Relaxed structures: FeCoGaSi

One point defect at a time was put into FeCoGaSi: Ga-on-Fe antisite; Ga vacancy. The perfect cell has 32 atoms. Its lattice was held, and the atoms relaxed.

FeCoGaSi (F-43m), relaxed in r2SCAN:
{"group": "F-43m", "cell": {"a": 5.574}, "sites": [["Co", "4b", 0, 0, 0.5], ["Fe", "4a", 0, 0, 0], ["Ga", "4d", 0.25, 0.25, 0.75], ["Si", "4c", 0.25, 0.25, 0.25]]}

FeCoGaSi (F-43m), relaxed in r2SCAN+rVV10:
{"group": "F-43m", "cell": {"a": 5.561}, "sites": [["Co", "4b", 0, 0, 0.5], ["Fe", "4a", 0, 0, 0], ["Ga", "4d", 0.25, 0.25, 0.75], ["Si", "4c", 0.25, 0.25, 0.25]]}

A neutral Ga-on-Fe antisite in FeCoGaSi (F-43m), 32-atom cell, spin-polarized, relaxed in r2SCAN (doubtful):
{"group": "F-43m", "cell": {"a": 11.148}, "sites": [["Co", "4c", 0.25, 0.25, 0.25], ["Co", "4d", 0.25, 0.25, 0.75], ["Co", "24f", 0, 0, 0.2464], ["Fe", "4b", 0, 0, 0.5], ["Fe", "24g", 0.0007, 0.25, 0.25], ["Ga", "4a", 0, 0, 0], ["Ga", "16e", 0.1242, 0.1242, 0.6242], ["Ga", "16e", 0.1289, 0.1289, 0.1289], ["Si", "16e", 0.1251, 0.1251, 0.3749], ["Si", "16e", 0.132, 0.132, 0.868]]}

A neutral Ga-on-Fe antisite in FeCoGaSi (F-43m), 32-atom cell, spin-polarized, relaxed in PBEsol:
{"group": "F-43m", "cell": {"a": 11.15}, "sites": [["Co", "4c", 0.25, 0.25, 0.25], ["Co", "4d", 0.25, 0.25, 0.75], ["Co", "24f", 0, 0, 0.2482], ["Fe", "4b", 0, 0, 0.5], ["Fe", "24g", 0.0003, 0.25, 0.75], ["Ga", "4a", 0, 0, 0], ["Ga", "16e", 0.1236, 0.1236, 0.6236], ["Ga", "16e", 0.1286, 0.1286, 0.1286], ["Si", "16e", 0.1242, 0.1242, 0.3758], ["Si", "16e", 0.1312, 0.1312, 0.8688]]}

A neutral Ga-on-Fe antisite in FeCoGaSi (F-43m), 32-atom cell, spin-polarized, relaxed in r2SCAN+rVV10 (doubtful):
{"group": "F-43m", "cell": {"a": 11.123}, "sites": [["Co", "4c", 0.25, 0.25, 0.25], ["Co", "4d", 0.25, 0.25, 0.75], ["Co", "24f", 0, 0, 0.2466], ["Fe", "4b", 0, 0, 0.5], ["Fe", "24g", 0.0007, 0.25, 0.25], ["Ga", "4a", 0, 0, 0], ["Ga", "16e", 0.1242, 0.1242, 0.6242], ["Ga", "16e", 0.1288, 0.1288, 0.1288], ["Si", "16e", 0.125, 0.125, 0.375], ["Si", "16e", 0.1319, 0.1319, 0.8681]]}

A neutral Ga vacancy in FeCoGaSi (F-43m), 32-atom cell, relaxed in r2SCAN:
{"group": "F-43m", "cell": {"a": 11.148}, "sites": [["Co", "16e", 0.1252, 0.1252, 0.8748], ["Co", "16e", 0.1255, 0.1255, 0.3745], ["Fe", "16e", 0.1254, 0.1254, 0.1254], ["Fe", "16e", 0.1254, 0.1254, 0.6254], ["Ga", "4c", 0.25, 0.25, 0.25], ["Ga", "24f", 0, 0, 0.2499], ["Si", "4a", 0, 0, 0], ["Si", "4b", 0, 0, 0.5], ["Si", "24g", 0.0065, 0.25, 0.75]]}

A neutral Ga vacancy in FeCoGaSi (F-43m), 32-atom cell, relaxed in PBEsol:
{"group": "F-43m", "cell": {"a": 11.15}, "sites": [["Co", "16e", 0.1255, 0.1255, 0.8745], ["Co", "16e", 0.1256, 0.1256, 0.3744], ["Fe", "16e", 0.1254, 0.1254, 0.1254], ["Fe", "16e", 0.1256, 0.1256, 0.6256], ["Ga", "4c", 0.25, 0.25, 0.25], ["Ga", "24f", 0, 0, 0.25], ["Si", "4a", 0, 0, 0], ["Si", "4b", 0, 0, 0.5], ["Si", "24g", 0.0064, 0.25, 0.75]]}

A neutral Ga vacancy in FeCoGaSi (F-43m), 32-atom cell, relaxed in r2SCAN+rVV10:
{"group": "F-43m", "cell": {"a": 11.123}, "sites": [["Co", "16e", 0.1253, 0.1253, 0.8747], ["Co", "16e", 0.1255, 0.1255, 0.3745], ["Fe", "16e", 0.1254, 0.1254, 0.1254], ["Fe", "16e", 0.1255, 0.1255, 0.6255], ["Ga", "4c", 0.25, 0.25, 0.25], ["Ga", "24f", 0, 0, 0.2499], ["Si", "4a", 0, 0, 0], ["Si", "4b", 0, 0, 0.5], ["Si", "24g", 0.0064, 0.25, 0.75]]}
